Relaxed structures: Ti3MoAl8

A uniaxial stress strained Ti3MoAl8 along [100]. Positive strain is tensile. Indices refer to the conventional cell of the ordered crystal (Imm2). On the tetragonal axes of the simpler crystal in which Ti and Mo aren't told apart, [100] is of the type <100>. The atoms and the rest of the lattice relaxed, so that the only stress is the imposed one.

Ti3MoAl8 (Imm2), -1% uniaxial strain along [100], relaxed in PBEsol (VASP):
{"group": "Imm2", "cell": {"a": 3.87, "b": 3.933, "c": 24.15}, "sites": [["Al", "2a", 0, 0, 0.2504], ["Al", "2a", 0, 0, 0.4124], ["Al", "2a", 0, 0, 0.5856], ["Al", "2a", 0, 0, 0.7497], ["Al", "2b", 0, 0.5, 0.1634], ["Al", "2b", 0, 0.5, 0.3379], ["Al", "2b", 0, 0.5, 0.4993], ["Al", "2b", 0, 0.5, 0.9996], ["Mo", "2a", 0, 0, 0.925], ["Ti", "2a", 0, 0, 0.0777], ["Ti", "2b", 0, 0.5, 0.6716], ["Ti", "2b", 0, 0.5, 0.8275]]}

Ti3MoAl8 (Imm2), -2% uniaxial strain along [100], relaxed in PBEsol (VASP):
{"group": "Imm2", "cell": {"a": 3.831, "b": 3.951, "c": 24.213}, "sites": [["Al", "2a", 0, 0, 0.2502], ["Al", "2a", 0, 0, 0.4122], ["Al", "2a", 0, 0, 0.5856], ["Al", "2a", 0, 0, 0.7496], ["Al", "2b", 0, 0.5, 0.1635], ["Al", "2b", 0, 0.5, 0.338], ["Al", "2b", 0, 0.5, 0.4996], ["Al", "2b", 0, 0.5, 0.9996], ["Mo", "2a", 0, 0, 0.9254], ["Ti", "2a", 0, 0, 0.0779], ["Ti", "2b", 0, 0.5, 0.6714], ["Ti", "2b", 0, 0.5, 0.8271]]}

Ti3MoAl8 (Imm2), -3% uniaxial strain along [100], relaxed in PBEsol (VASP):
{"group": "Imm2", "cell": {"a": 3.792, "b": 3.969, "c": 24.273}, "sites": [["Al", "2a", 0, 0, 0.2501], ["Al", "2a", 0, 0, 0.412], ["Al", "2a", 0, 0, 0.5855], ["Al", "2a", 0, 0, 0.7495], ["Al", "2b", 0, 0.5, 0.1635], ["Al", "2b", 0, 0.5, 0.3382], ["Al", "2b", 0, 0.5, 0.4998], ["Al", "2b", 0, 0.5, 0.9995], ["Mo", "2a", 0, 0, 0.9257], ["Ti", "2a", 0, 0, 0.078], ["Ti", "2b", 0, 0.5, 0.6713], ["Ti", "2b", 0, 0.5, 0.8268]]}

Ti3MoAl8 (Imm2), -3% uniaxial strain along [100], other dimensions held, relaxed in PBEsol (VASP):
{"group": "Imm2", "cell": {"a": 3.792, "b": 3.915, "c": 24.085}, "sites": [["Al", "2a", 0, 0, 0.2501], ["Al", "2a", 0, 0, 0.4122], ["Al", "2a", 0, 0, 0.5855], ["Al", "2a", 0, 0, 0.7495], ["Al", "2b", 0, 0.5, 0.1636], ["Al", "2b", 0, 0.5, 0.3376], ["Al", "2b", 0, 0.5, 0.4999], ["Al", "2b", 0, 0.5, 0.9998], ["Mo", "2a", 0, 0, 0.9253], ["Ti", "2a", 0, 0, 0.0781], ["Ti", "2b", 0, 0.5, 0.6713], ["Ti", "2b", 0, 0.5, 0.827]]}
